Ca2FeNi3O8 (Pc)

The starting structure is that of NaNi2O4 (Pc), with the Ni on one of its sites replaced by Fe, and Na replaced by Ca.

Method
VASP relaxed the atoms and the lattice in PBE+U, with PBE PAW potentials (O, Ca_pv, Fe_pv, Ni_pv), a 520 eV cutoff, Gaussian smearing of 0.05 eV, U = 5.3 eV on Fe d, U = 6.2 eV on Ni d and 5×4×2 k-points along the computed cell's own vectors. r2SCAN was run once at that geometry, with no U, from the same starting spins. The spins are collinear and spin–orbit coupling is left out, so no moment has an orbital part. An atom's moment is the part within a sphere round it, so the atoms' moments needn't add up to the cell's. In a test, such moments on V to Ni lay typically 0.2 to 0.4 μB from measured ordered moments. In a test, a search of spin orders like the one below ended with antiparallel spins for three in four known antiferromagnets, and with parallel ones for seven in eight ferromagnets.

Computing times, on virtual CPUs of a shared server
Method | k-points | Work | Runs | Total CPU time
PBE+U (VASP) | 5×4×2 | 1 cell of 28 atoms, relaxed | 12 | 27 h
r2SCAN (VASP) | 5×4×2 | 1 cell of 28 atoms, fixed geometry | 1 | 3 h
A total includes any relaxation, mostly from another method's geometry, and further runs for band edges, spin states, other properties or references, whose cells and meshes can differ.

In a metal, r2SCAN tends to overstate moments. The PBE+U formation energy is against the pure elements, each relaxed by the same method but with no U on Fe or Ni. It includes the fitted corrections of Wang et al. (2021) that the Materials Project uses: −0.687 eV for each O, −2.256 eV for each Fe and −2.541 eV for each Ni. In a test on known compounds, such values lay typically 0.05 eV per atom from measured enthalpies, and over 0.18 in one case of ten. It doesn't show whether the crystal is stable against other compounds.

Structure
The crystal is monoclinic, Pc (No. 7), with a = 5.724 Å, b = 5.237 Å, c = 12.352 Å, β = 116.6°. These and the sites are of the conventional cell, and the computed one has 28 atoms.

Element | Site | Position | Spin moment in PBE+U (μB) | Spin moment in r2SCAN (μB)
O | 2a | 0.3950, 0.3545, 0.3927 | 0.14 | 0.26
O | 2a | 0.1128, 0.3486, 0.1080 | 0.11 | 0.25
O | 2a | 0.8855, 0.3628, 0.3975 | 0.06 | 0.18
O | 2a | 0.6102, 0.3580, 0.1053 | 0.01 | 0.14
O | 2a | 0.1594, 0.1400, 0.9061 | −0.03 | 0.07
O | 2a | 0.8393, 0.1482, 0.5941 | −0.12 | 0.01
O | 2a | 0.6685, 0.1574, 0.9155 | −0.12 | 0.02
O | 2a | 0.3333, 0.1667, 0.5866 | −0.05 | 0.05
Ca | 2a | 0.4998, 0.5587, 0.2528 | 0.02 | 0.03
Ca | 2a | 0.9983, 0.1625, 0.2479 | 0.03 | 0.04
Fe | 2a | 0.2389, 0.5159, 0.4889 | 4.27 | 4.08
Ni | 2a | 0.7594, 0.5048, 0.0091 | 1.28 | 0.90
Ni | 2a | 0.5003, 0.0077, 0.4995 | 1.20 | 0.90
Ni | 2a | 0.0005, 0.0025, 0.5019 | 1.20 | 0.90

Results
Net spin moment of the 28-atom cell: PBE+U gives 16.00 μB, r2SCAN gives 16.02 μB
Formation energy: PBE+U gives −1.812 eV/atom
Volume: PBE+U gives 11.82 Å³ per atom

In PBE+U the state given has parallel spins, and no gap or one of under 0.1 eV. Its spins started with sizes of 5 μB on Fe and 3 μB on Ni. The crystal was first relaxed from a start with parallel spins, and two other patterns of signs were then tried at that geometry. The first state is the one given. The nearest other had antiparallel spins that cancel, and lay 1 meV per atom of Fe or Ni above it. So small a difference leaves the true order open. The relaxation kept the symmetry of the atoms and their starting spins. Any distortions of under 0.02 Å were then averaged out.